Relaxed structures: Ca3LaPd4

In Ca3LaPd4, one Ca atom in 12 (next to 6 Ca and 8 Pd) was replaced by Mg or Y. All runs used one cell of 32 atoms, in which the atoms and the lattice relaxed.

Ca3LaPd4 (P4/mmm), relaxed in HSEsol:
{"group": "P4/mmm", "cell": {"a": 3.543, "c": 14.039}, "sites": [["Ca", "1a", 0, 0, 0], ["Ca", "2g", 0, 0, 0.2429], ["La", "1b", 0, 0, 0.5], ["Pd", "2h", 0.5, 0.5, 0.1222], ["Pd", "2h", 0.5, 0.5, 0.3725]]}

Mg substituting for Ca (next to 6 Ca and 8 Pd) in Ca3LaPd4 (P4/mmm), 1 in 12, relaxed in r2SCAN:
{"group": "I4/mmm", "cell": {"a": 7.087, "c": 28.088}, "sites": [["Ca", "2b", 0, 0, 0.5], ["Ca", "4c", 0, 0.5, 0], ["Ca", "4e", 0, 0, 0.1205], ["Ca", "4e", 0, 0, 0.3813], ["Ca", "8g", 0, 0.5, 0.12], ["La", "4d", 0, 0.5, 0.25], ["La", "4e", 0, 0, 0.25], ["Mg", "2a", 0, 0, 0], ["Pd", "16m", 0.2345, 0.2345, 0.0567], ["Pd", "16m", 0.2482, 0.2482, 0.315]]}

Mg substituting for Ca (next to 6 Ca and 8 Pd) in Ca3LaPd4 (P4/mmm), 1 in 12, relaxed in PBEsol:
{"group": "I4/mmm", "cell": {"a": 7.015, "c": 27.749}, "sites": [["Ca", "2b", 0, 0, 0.5], ["Ca", "4c", 0, 0.5, 0], ["Ca", "4e", 0, 0, 0.1209], ["Ca", "4e", 0, 0, 0.3812], ["Ca", "8g", 0, 0.5, 0.1201], ["La", "4d", 0, 0.5, 0.25], ["La", "4e", 0, 0, 0.2499], ["Mg", "2a", 0, 0, 0], ["Pd", "16m", 0.2353, 0.2353, 0.0571], ["Pd", "16m", 0.2477, 0.2477, 0.3143]]}

Mg substituting for Ca (next to 6 Ca and 8 Pd) in Ca3LaPd4 (P4/mmm), 1 in 12, relaxed in HSE06:
{"group": "I4/mmm", "cell": {"a": 7.13, "c": 28.433}, "sites": [["Ca", "2b", 0, 0, 0.5], ["Ca", "4c", 0, 0.5, 0], ["Ca", "4e", 0, 0, 0.121], ["Ca", "4e", 0, 0, 0.3805], ["Ca", "8g", 0, 0.5, 0.1206], ["La", "4d", 0, 0.5, 0.25], ["La", "4e", 0, 0, 0.2497], ["Mg", "2a", 0, 0, 0], ["Pd", "16m", 0.2338, 0.2338, 0.0569], ["Pd", "16m", 0.2479, 0.2479, 0.3139]]}

Y substituting for Ca (next to 6 Ca and 8 Pd) in Ca3LaPd4 (P4/mmm), 1 in 12, relaxed in r2SCAN:
{"group": "I4/mmm", "cell": {"a": 7.119, "c": 28.342}, "sites": [["Ca", "2b", 0, 0, 0.5], ["Ca", "4c", 0, 0.5, 0], ["Ca", "4e", 0, 0, 0.1238], ["Ca", "4e", 0, 0, 0.3798], ["Ca", "8g", 0, 0.5, 0.1211], ["La", "4d", 0, 0.5, 0.25], ["La", "4e", 0, 0, 0.2501], ["Pd", "16m", 0.2404, 0.2404, 0.0594], ["Pd", "16m", 0.2462, 0.2462, 0.314], ["Y", "2a", 0, 0, 0]]}

Y substituting for Ca (next to 6 Ca and 8 Pd) in Ca3LaPd4 (P4/mmm), 1 in 12, relaxed in PBEsol:
{"group": "I4/mmm", "cell": {"a": 7.042, "c": 28.018}, "sites": [["Ca", "2b", 0, 0, 0.5], ["Ca", "4c", 0, 0.5, 0], ["Ca", "4e", 0, 0, 0.1239], ["Ca", "4e", 0, 0, 0.3798], ["Ca", "8g", 0, 0.5, 0.1213], ["La", "4d", 0, 0.5, 0.25], ["La", "4e", 0, 0, 0.2498], ["Pd", "16m", 0.2402, 0.2402, 0.0595], ["Pd", "16m", 0.2457, 0.2457, 0.3132], ["Y", "2a", 0, 0, 0]]}

Y substituting for Ca (next to 6 Ca and 8 Pd) in Ca3LaPd4 (P4/mmm), 1 in 12, relaxed in HSEsol:
{"group": "I4/mmm", "cell": {"a": 7.076, "c": 28.196}, "sites": [["Ca", "2b", 0, 0, 0.5], ["Ca", "4c", 0, 0.5, 0], ["Ca", "4e", 0, 0, 0.124], ["Ca", "4e", 0, 0, 0.3797], ["Ca", "8g", 0, 0.5, 0.1212], ["La", "4d", 0, 0.5, 0.25], ["La", "4e", 0, 0, 0.25], ["Pd", "16m", 0.2392, 0.2392, 0.0592], ["Pd", "16m", 0.2458, 0.2458, 0.3135], ["Y", "2a", 0, 0, 0]]}

Y substituting for Ca (next to 6 Ca and 8 Pd) in Ca3LaPd4 (P4/mmm), 1 in 12, relaxed in HSE06:
{"group": "I4/mmm", "cell": {"a": 7.167, "c": 28.623}, "sites": [["Ca", "2b", 0, 0, 0.5], ["Ca", "4c", 0, 0.5, 0], ["Ca", "4e", 0, 0, 0.124], ["Ca", "4e", 0, 0, 0.3794], ["Ca", "8g", 0, 0.5, 0.1213], ["La", "4d", 0, 0.5, 0.25], ["La", "4e", 0, 0, 0.2502], ["Pd", "16m", 0.2391, 0.2391, 0.0593], ["Pd", "16m", 0.2464, 0.2464, 0.313], ["Y", "2a", 0, 0, 0]]}
